Relaxed structures: TiPd4Al3

One point defect at a time was put into TiPd4Al3: Al vacancy (site 2 of 2); Al-on-Ti antisite. The perfect cell has 32 atoms. Its lattice was held, and the atoms relaxed.

A neutral Al vacancy (site 2 of 2) in TiPd4Al3 (R-3m), 32-atom cell, relaxed in r2SCAN:
{"group": "R3m", "cell": {"a": 8.722, "c": 21.273}, "sites": [["Al", "3a", 0, 0, 0.5009], ["Al", "3a", 0, 0, 0.7509], ["Al", "9b", 0.0007, 0.5004, 0.2495], ["Al", "9b", 0.0008, 0.5004, 0.75], ["Al", "9b", 0.1672, 0.3343, 0.8336], ["Pd", "3a", 0, 0, 0.1279], ["Pd", "3a", 0, 0, 0.3766], ["Pd", "3a", 0, 0, 0.6263], ["Pd", "3a", 0, 0, 0.8753], ["Pd", "9b", 0.0007, 0.5003, 0.1254], ["Pd", "9b", 0.0013, 0.5007, 0.3744], ["Pd", "9b", 0.1668, 0.3336, 0.9582], ["Pd", "9b", 0.1681, 0.3363, 0.2071], ["Ti", "3a", 0, 0, 0.002], ["Ti", "9b", 0.0053, 0.5026, 0.9984]]}

A neutral Al vacancy (site 2 of 2) in TiPd4Al3 (R-3m), 32-atom cell, relaxed in PBEsol:
{"group": "R3m", "cell": {"a": 8.687, "c": 21.189}, "sites": [["Al", "3a", 0, 0, 0.5005], ["Al", "3a", 0, 0, 0.7506], ["Al", "9b", 0.0003, 0.5002, 0.7495], ["Al", "9b", 0.0006, 0.5003, 0.2502], ["Al", "9b", 0.1678, 0.3357, 0.8339], ["Pd", "3a", 0, 0, 0.1273], ["Pd", "3a", 0, 0, 0.3753], ["Pd", "3a", 0, 0, 0.6264], ["Pd", "3a", 0, 0, 0.8752], ["Pd", "9b", 0.0007, 0.5003, 0.1257], ["Pd", "9b", 0.0012, 0.5006, 0.3748], ["Pd", "9b", 0.1675, 0.3351, 0.958], ["Pd", "9b", 0.168, 0.336, 0.2072], ["Ti", "3a", 0, 0, 0.0017], ["Ti", "9b", 0.0049, 0.5025, 0.9984]]}

A neutral Al-on-Ti antisite in TiPd4Al3 (R-3m), 32-atom cell, relaxed in r2SCAN:
{"group": "R-3m", "cell": {"a": 8.722, "c": 21.273}, "sites": [["Al", "3a", 0, 0, 0], ["Al", "3b", 0, 0, 0.5], ["Al", "6c", 0, 0, 0.2479], ["Al", "9d", 0, 0.5, 0.5], ["Al", "18h", 0.0002, 0.5001, 0.2499], ["Pd", "6c", 0, 0, 0.1237], ["Pd", "6c", 0, 0, 0.3725], ["Pd", "18h", 0.0001, 0.5, 0.6246], ["Pd", "18h", 0.0004, 0.5002, 0.126], ["Ti", "9e", 0, 0.5, 0]]}

A neutral Al-on-Ti antisite in TiPd4Al3 (R-3m), 32-atom cell, relaxed in PBEsol:
{"group": "R-3m", "cell": {"a": 8.687, "c": 21.189}, "sites": [["Al", "3a", 0, 0, 0], ["Al", "3b", 0, 0, 0.5], ["Al", "6c", 0, 0, 0.2484], ["Al", "9d", 0, 0.5, 0.5], ["Al", "18h", 0.001, 0.5005, 0.2503], ["Pd", "6c", 0, 0, 0.1237], ["Pd", "6c", 0, 0, 0.3726], ["Pd", "18h", 0, 0.5, 0.6243], ["Pd", "18h", 0.0002, 0.5001, 0.1262], ["Ti", "9e", 0, 0.5, 0]]}
